Computed properties of InAuP2 (P-4m2)

This crystal was built from InAlSb2 (P-4m2; itself made from InSb by substitution) by replacing Sb by P, then replacing Al by Au.

Method
VASP relaxed the cell in PBE, with PBE PAW potentials (P, In_d, Au), a 520 eV cutoff, Gaussian smearing of 0.1 eV. A copy was also relaxed with the machine-learned potential PET-OMat-S and revTPSS (VASP).

Computing times, on virtual CPUs of a shared server
Method | k-points | One run
PBE (VASP) | 9×9×6 | 81 s on 1 CPU
revTPSS (VASP) | 9×9×6 | 2.8 min on 1 CPU
PET-OMat-S | n/a | under 1 s on 1 CPU
One run is the wall time to compute the 4-atom cell from scratch, at fixed geometry with those k-points, plus any analysis of its bands, orbitals and charges, which differs between methods.

The cell's proportions changed by 39% as it relaxed. The density of states is a broadened average over interpolated bands, and can be 20% or more from the value at the Fermi level itself. The formation energy's elemental references include orthorhombic P. The Fermi velocity is from interpolated bands, which at times puts it 10 to 20% too low.

Structure
The crystal is tetragonal (P-4m2). Its primitive cell in extended XYZ format, in Å:
4
Lattice="4.4926 0 0 0 4.4926 0 0 0 4.5708" pbc="T T T"
Au 2.246 2.246 2.285
In 0 0 0
P 2.246 0 3.153
P 0 2.246 1.418

Stability
At 0 K, PBE finds no imaginary vibration at the zone centre. In PBE it is unstable against its elements.

Properties
Property | PBE | PET-OMat-S | revTPSS
Formation energy (eV/atom) | 0.057 | 0.048 | n/a
Volume per atom (Å³) | 23.06 | 23.23 | 21.84
Bulk modulus (GPa) | 63 | 62 | n/a
Density of states at E_F (states/eV per atom) | 0.23 | n/a | 0.20
Shear modulus (GPa) | 23 | 19 | n/a
Debye temperature from elasticity (K) | 216 | 199 | n/a
Highest phonon at Γ (cm⁻¹) | 332 | 320 | n/a
Mean Fermi velocity (10⁵ m/s) | 6.1 | n/a | 6.3

It has no band gap in PBE.